Crystal record: Pd2Co3 (R-3m)

Pd2Co3 was built from Pd2Ni3 (R-3m; itself made from Ni by substitution) by replacing Ni by Co.

Method
PBE: plane-wave DFT (VASP), gave the structure
MACE-MPA-0: machine-learned potential, relaxed for itself

Computing times, on virtual CPUs of a shared server
Method | k-points | One run
PBE (VASP) | 15×15×15 | 3.1 min on 12 CPUs
MACE-MPA-0 | n/a | under 1 s on 1 CPU
One run is the wall time to compute the 5-atom cell from scratch, at fixed geometry with those k-points, plus any analysis of its bands, orbitals and charges, which differs between methods.

The density of states is a broadened average over interpolated bands, and can be 20% or more from the value at the Fermi level itself. Bulk Pd2Co3 was computed with parallel spins. At its relaxed geometry under PBE, one antiparallel start ends about 290 meV per magnetic atom higher, and no other order was tried.

Structure
data_Pd2Co3
_symmetry_space_group_name_H-M 'R-3m'
_symmetry_Int_Tables_number 166
_cell_length_a 2.652
_cell_length_b 2.652
_cell_length_c 31.78
_cell_angle_alpha 90
_cell_angle_beta 90
_cell_angle_gamma 120
loop_
_atom_site_label
_atom_site_fract_x
_atom_site_fract_y
_atom_site_fract_z
Co1 0 0 0.3037
Co2 0 0 0.5
Pd1 0 0 0.0989

Properties
Property | Method and value
Formation energy (eV/atom) | PBE gives 0.091, MACE-MPA-0 gives 0.094
Spin moment per atom (μB) | PBE gives 1.21
Volume per atom (Å³) | PBE gives 12.90, MACE-MPA-0 gives 13.01
Bulk modulus (GPa) | MACE-MPA-0 gives 181
Density of states at E_F (states/eV per atom) | PBE gives 1.04

It has no band gap in PBE, and the states at the Fermi level are mainly Co d and Pd d.

Stability
At 0 K, MACE-MPA-0 finds no imaginary vibration in a supercell of 80 atoms. In PBE it is unstable against its elements.